CuAlOTe (P4/nmm)

The starting structure is a calculated one from the Open Quantum Materials Database.

Method
Structure relaxed by r2SCAN in the program VASP. Also run on that structure: the hybrid HSE06 (VASP). Relaxed separately: PBEsol (VASP) and the machine-learned potential SevenNet-l3i5.

Computing times, on virtual CPUs of a shared Intel Xeon server
Method | k-points | One run
r2SCAN (VASP) | 10×10×4 | not given
r2SCAN (GPAW) | 10×10×4 | 3.2 min on 8 CPUs
PBEsol (VASP) | 10×10×4 | not given
r2SCAN+D4 (VASP) | 10×10×4 | not given
HSE06 (VASP) | 8×8×4 | not given
SevenNet-l3i5 | n/a | under 1 s on 1 CPU
One run is the wall time to compute the 8-atom cell from scratch, at fixed geometry with those k-points, plus any analysis of its bands, orbitals and charges, which differs between methods. HSE06 (VASP) takes its exact exchange from every second k-point along each axis.

A machine-learned potential finds that this structure, once disturbed, distorts and gains at least 140 meV per atom. HSE06 tends to make a metal's bands too wide and its moments too large, so a GGA is often nearer to measurement. The density of states is a broadened average over interpolated bands, and can be 20% or more from the value at the Fermi level itself.

Structure
The crystal is tetragonal (P4/nmm). Its primitive cell in JSON:
{"lattice_angstrom": [[3.5907, 0.0, 0.0], [0.0, 3.5907, 0.0], [0.0, 0.0, 9.614]], "species": ["O", "O", "Al", "Al", "Cu", "Cu", "Te", "Te"], "fractional": [[0.0, 0.0, 0.5], [0.5, 0.5, 0.5], [0.5, 0.0, 0.4192], [0.0, 0.5, 0.5808], [0.0, 0.0, 0.0], [0.5, 0.5, 0.0], [0.5, 0.0, 0.8003], [0.0, 0.5, 0.1997]]}

Stability
At 0 K, PBEsol finds it unstable against strain.

Properties
Formation energy (eV/atom): r2SCAN gives −1.096, PBEsol gives −1.056, SevenNet-l3i5 gives −1.049
Volume per atom (Å³): r2SCAN gives 15.49, PBEsol gives 15.24, SevenNet-l3i5 gives 15.50
Density of states at E_F (states/eV per atom): r2SCAN gives 0.40, HSE06 gives 0.24, PBEsol gives 0.41
Highest phonon at Γ (cm⁻¹): PBEsol gives 599, SevenNet-l3i5 gives 547

It has no band gap in r2SCAN. It has none in HSE06 either.